Relaxed structures: PtNiCuAl3

One point defect at a time was put into PtNiCuAl3: Al-on-Ni antisite; Al-on-Cu antisite; Pt vacancy. The perfect cell has 24 atoms. Its lattice was held, and the atoms relaxed.

A neutral Al-on-Ni antisite in PtNiCuAl3 (P4mm), 24-atom cell, relaxed in r2SCAN (VASP) (doubtful: the result may have an error that comes from the set-up or the analysis):
{"group": "I4mm", "cell": {"a": 5.974, "c": 17.517}, "sites": [["Al", "2a", 0, 0, 0.3344], ["Al", "8c", 0.2323, 0.2323, 0.9116], ["Al", "8c", 0.2417, 0.2417, 0.5871], ["Al", "8c", 0.2438, 0.2438, 0.7512], ["Cu", "2a", 0, 0, 0.1729], ["Cu", "2a", 0, 0, 0.6705], ["Cu", "4b", 0, 0.5, 0.1704], ["Ni", "2a", 0, 0, 0.8251], ["Ni", "4b", 0, 0.5, 0.3301], ["Pt", "2a", 0, 0, 0.0129], ["Pt", "2a", 0, 0, 0.4834], ["Pt", "4b", 0, 0.5, 0.0001]]}

A neutral Al-on-Ni antisite in PtNiCuAl3 (P4mm), 24-atom cell, relaxed in PBEsol (VASP) (doubtful: the result may have an error that comes from the set-up or the analysis):
{"group": "I4mm", "cell": {"a": 5.971, "c": 17.505}, "sites": [["Al", "2a", 0, 0, 0.3347], ["Al", "8c", 0.2318, 0.2318, 0.9117], ["Al", "8c", 0.2414, 0.2414, 0.5871], ["Al", "8c", 0.2442, 0.2442, 0.7511], ["Cu", "2a", 0, 0, 0.1724], ["Cu", "2a", 0, 0, 0.6707], ["Cu", "4b", 0, 0.5, 0.1704], ["Ni", "2a", 0, 0, 0.8247], ["Ni", "4b", 0, 0.5, 0.3302], ["Pt", "2a", 0, 0, 0.0135], ["Pt", "2a", 0, 0, 0.4837], ["Pt", "4b", 0, 0.5, 0.4997]]}

A neutral Al-on-Cu antisite in PtNiCuAl3 (P4mm), 24-atom cell, relaxed in r2SCAN (VASP) (doubtful: the result may have an error that comes from the set-up or the analysis):
{"group": "I4mm", "cell": {"a": 5.974, "c": 17.517}, "sites": [["Al", "2a", 0, 0, 0.1699], ["Al", "8c", 0.2387, 0.2387, 0.5855], ["Al", "8c", 0.2444, 0.2444, 0.7557], ["Al", "8c", 0.2461, 0.2461, 0.9088], ["Cu", "2a", 0, 0, 0.6735], ["Cu", "4b", 0, 0.5, 0.1711], ["Ni", "2a", 0, 0, 0.3241], ["Ni", "2a", 0, 0, 0.8307], ["Ni", "4b", 0, 0.5, 0.3305], ["Pt", "2a", 0, 0, 0.0118], ["Pt", "2a", 0, 0, 0.4913], ["Pt", "4b", 0, 0.5, 0.4979]]}

A neutral Al-on-Cu antisite in PtNiCuAl3 (P4mm), 24-atom cell, relaxed in PBEsol (VASP) (doubtful: the result may have an error that comes from the set-up or the analysis):
{"group": "I4mm", "cell": {"a": 5.971, "c": 17.505}, "sites": [["Al", "2a", 0, 0, 0.1695], ["Al", "8c", 0.2382, 0.2382, 0.5854], ["Al", "8c", 0.2445, 0.2445, 0.7557], ["Al", "8c", 0.2458, 0.2458, 0.9089], ["Cu", "2a", 0, 0, 0.6738], ["Cu", "4b", 0, 0.5, 0.171], ["Ni", "2a", 0, 0, 0.3246], ["Ni", "2a", 0, 0, 0.8307], ["Ni", "4b", 0, 0.5, 0.3306], ["Pt", "2a", 0, 0, 0.0113], ["Pt", "2a", 0, 0, 0.4906], ["Pt", "4b", 0, 0.5, 0.498]]}

A neutral Pt vacancy in PtNiCuAl3 (P4mm), 24-atom cell, relaxed in r2SCAN (VASP) (doubtful: the result may have an error that comes from the set-up or the analysis):
{"group": "I4mm", "cell": {"a": 5.974, "c": 17.517}, "sites": [["Al", "8c", 0.2392, 0.2392, 0.5832], ["Al", "8c", 0.2401, 0.2401, 0.412], ["Al", "8c", 0.2491, 0.2491, 0.2548], ["Cu", "2a", 0, 0, 0.1674], ["Cu", "2a", 0, 0, 0.6716], ["Cu", "4b", 0, 0.5, 0.1695], ["Ni", "2a", 0, 0, 0.3294], ["Ni", "2a", 0, 0, 0.8323], ["Ni", "4b", 0, 0.5, 0.3329], ["Pt", "2a", 0, 0, 0.9976], ["Pt", "4b", 0, 0.5, 0.499]]}

A neutral Pt vacancy in PtNiCuAl3 (P4mm), 24-atom cell, relaxed in PBEsol (VASP) (doubtful: the result may have an error that comes from the set-up or the analysis):
{"group": "I4mm", "cell": {"a": 5.971, "c": 17.505}, "sites": [["Al", "8c", 0.2389, 0.2389, 0.5831], ["Al", "8c", 0.2399, 0.2399, 0.4122], ["Al", "8c", 0.2492, 0.2492, 0.2548], ["Cu", "2a", 0, 0, 0.1671], ["Cu", "2a", 0, 0, 0.6719], ["Cu", "4b", 0, 0.5, 0.1693], ["Ni", "2a", 0, 0, 0.3292], ["Ni", "2a", 0, 0, 0.8325], ["Ni", "4b", 0, 0.5, 0.3331], ["Pt", "2a", 0, 0, 0.9978], ["Pt", "4b", 0, 0.5, 0.4989]]}
